Mg5HfAg4 (P4/mmm)

The starting structure is a calculated one from the Alexandria database (agm006040642).

r2SCAN: meta-GGA DFT (our DFT code), gave the structure
PBEsol: plane-wave DFT (our DFT code), relaxed for itself
PET-OMAD-S: machine-learned potential, relaxed for itself

Computing times, on virtual CPUs of a shared AMD EPYC server
Method | k-points | One run
r2SCAN (our DFT code) | 9×9×2 | 57 s on 1 CPU
r2SCAN (VASP) | 9×9×2 | not given
PBEsol (our DFT code) | 9×9×2 | 33 s on 1 CPU
MS-PBEl (VASP) | 9×9×2 | not given
r2SCAN+SOC (our DFT code) | 9×9×2 | 63 s on 2 CPUs
HSE06 (our DFT code) | 9×9×2 | 83 s on 6 CPUs
PET-OMAD-S | n/a | under 1 s on 1 CPU
One run is the wall time to compute the 10-atom cell from scratch, at fixed geometry with those k-points, plus any analysis of its bands, orbitals and charges, which differs between methods.

The density of states is a broadened average over interpolated bands, and can be 20% or more from the value at the Fermi level itself.

The crystal is tetragonal (P4/mmm). Its primitive cell in POSCAR format:
Mg5HfAg4
1.0
3.1757 0 0
0 3.1757 0
0 0 18.5828
Mg Ag Hf
5 4 1
Direct
0 0 0
0 0 0.191
0 0 0.809
0 0 0.3818
0 0 0.6182
0.5 0.5 0.0946
0.5 0.5 0.9054
0.5 0.5 0.2867
0.5 0.5 0.7133
0.5 0.5 0.5

Formation energy (eV/atom): r2SCAN gives −0.122, PBEsol gives −0.154, PET-OMAD-S gives −0.147
Volume per atom (Å³): r2SCAN gives 18.74, PBEsol gives 18.38, PET-OMAD-S gives 18.36
Bulk modulus (GPa): PBEsol gives 74, PET-OMAD-S gives 69
Density of states at E_F (states/eV per atom): r2SCAN gives 0.44, PBEsol gives 0.46
Highest phonon at Γ (cm⁻¹): PBEsol gives 246, PET-OMAD-S gives 238

It has no band gap in r2SCAN. It has none in HSE06 either.

At 0 K, PBEsol finds no imaginary vibration at the zone centre.